Relaxed structures: Ge

One point defect at a time was put into pure Ge: Ge vacancy (site 2 of 2); Ge interstitial. The perfect cell has 32 atoms. Its lattice was held, and the atoms relaxed.

A neutral Ge vacancy (site 2 of 2) in Ge (R-3), 32-atom cell, relaxed in PBEsol:
{"group": "R3", "cell": {"a": 9.847, "c": 23.436}, "sites": [["Ge", "3a", 0, 0, 0.0681], ["Ge", "3a", 0, 0, 0.1766], ["Ge", "3a", 0, 0, 0.3227], ["Ge", "3a", 0, 0, 0.4329], ["Ge", "3a", 0, 0, 0.5638], ["Ge", "3a", 0, 0, 0.6803], ["Ge", "3a", 0, 0, 0.79], ["Ge", "9b", 0.034, 0.2676, 0.3096], ["Ge", "9b", 0.0397, 0.2705, 0.0622], ["Ge", "9b", 0.0446, 0.2694, 0.8122], ["Ge", "9b", 0.0479, 0.4449, 0.2298], ["Ge", "9b", 0.0935, 0.696, 0.3517], ["Ge", "9b", 0.0935, 0.6931, 0.107], ["Ge", "9b", 0.0958, 0.6947, 0.8617], ["Ge", "9b", 0.1257, 0.6745, 0.6111]]}

A neutral Ge interstitial in Ge (R-3), 32-atom cell, relaxed in PBEsol:
33
Lattice="4.9235 2.8426 7.812 -4.9235 2.8426 7.812 0 -5.6852 7.812" pbc="T T T"
Ge -0.025 0.029 1.77
Ge 0.064 0.036 4.291
Ge -1.608 -1.89 7.318
Ge -0.878 2.327 7.272
Ge 2.42 -0.31 7.412
Ge -0.041 0.017 7.475
Ge 3.93 0.648 9.139
Ge -2.545 2.51 9.113
Ge -1.026 -3.431 9.167
Ge 0.099 0.065 9.994
Ge 1.869 1.859 10.228
Ge 0.776 -2.229 10.376
Ge -2.354 0.356 10.47
Ge -0.555 2.533 10.988
Ge -2.467 -3.166 11.164
Ge 4.146 -0.394 11.35
Ge 2.541 3.145 12.277
Ge 1.261 -3.536 12.43
Ge -3.787 0.695 12.493
Ge -1.468 -1.96 13.118
Ge 2.469 -0.284 13.157
Ge -0.962 2.159 13.35
Ge 0.045 -0.059 13.498
Ge 1.031 3.389 14.218
Ge 2.569 -2.509 14.262
Ge -3.413 -0.945 14.342
Ge 0.089 -0.046 15.996
Ge 1.086 -2.302 16.22
Ge -2.404 0.246 16.282
Ge 1.372 2.094 16.323
Ge -1.936 -1.124 18.46
Ge 0.048 0.151 19.26
Ge 0.047 -0.061 21.756
